Relaxed structures: MnVO4

In MnVO4, every Mn atom was replaced by Cr, Fe or Co. Each began in the structure of MnVO4, and the atoms and the lattice relaxed within its symmetry.

CrVO4 (Cmmm), spin-polarized, unstable to distortion according to a learned potential, relaxed in LDA (VASP):
{"group": "Cmmm", "cell": {"a": 6.246, "b": 6.302, "c": 2.814}, "sites": [["Cr", "2a", 0, 0, 0], ["O", "4h", 0.1993, 0, 0.5], ["O", "4i", 0, 0.2999, 0], ["V", "2c", 0, 0.5, 0.5]]}

FeVO4 (Cmmm), spin-polarized, unstable to distortion according to a learned potential, relaxed in LDA (VASP):
{"group": "Cmmm", "cell": {"a": 6.215, "b": 6.249, "c": 2.745}, "sites": [["Fe", "2a", 0, 0, 0], ["O", "4h", 0.1985, 0, 0.5], ["O", "4i", 0, 0.2976, 0], ["V", "2c", 0, 0.5, 0.5]]}

CoVO4 (Cmmm), unstable to distortion according to a learned potential, relaxed in LDA (VASP):
{"group": "Cmmm", "cell": {"a": 6.109, "b": 6.18, "c": 2.782}, "sites": [["Co", "2a", 0, 0, 0], ["O", "4h", 0.1952, 0, 0.5], ["O", "4i", 0, 0.2986, 0], ["V", "2c", 0, 0.5, 0.5]]}
